Relaxed structures: TaCo3

In TaCo3, every Co atom was replaced by Mo, Ag or W. Each began in the structure of TaCo3, and the atoms and the lattice relaxed within its symmetry.

TaMo3 (Pm-3m), unstable to distortion according to a learned potential, relaxed in r2SCAN (VASP):
{"group": "Pm-3m", "cell": {"a": 4.048}, "sites": [["Mo", "3c", 0, 0.5, 0.5], ["Ta", "1a", 0, 0, 0]]}

TaMo3 (Pm-3m), unstable to distortion according to a learned potential, relaxed in PBEsol (VASP):
{"group": "Pm-3m", "cell": {"a": 4.017}, "sites": [["Mo", "3c", 0, 0.5, 0.5], ["Ta", "1a", 0, 0, 0]]}

TaAg3 (Pm-3m), relaxed in r2SCAN (VASP):
{"group": "Pm-3m", "cell": {"a": 4.132}, "sites": [["Ag", "3c", 0, 0.5, 0.5], ["Ta", "1a", 0, 0, 0]]}

TaW3 (Pm-3m), unstable to distortion according to a learned potential, relaxed in r2SCAN (VASP):
{"group": "Pm-3m", "cell": {"a": 4.068}, "sites": [["Ta", "1a", 0, 0, 0], ["W", "3c", 0, 0.5, 0.5]]}

TaW3 (Pm-3m), held on the lattice of TaCo3, relaxed in r2SCAN (VASP):
{"group": "Pm-3m", "cell": {"a": 3.602}, "sites": [["Ta", "1a", 0, 0, 0], ["W", "3c", 0, 0.5, 0.5]]}
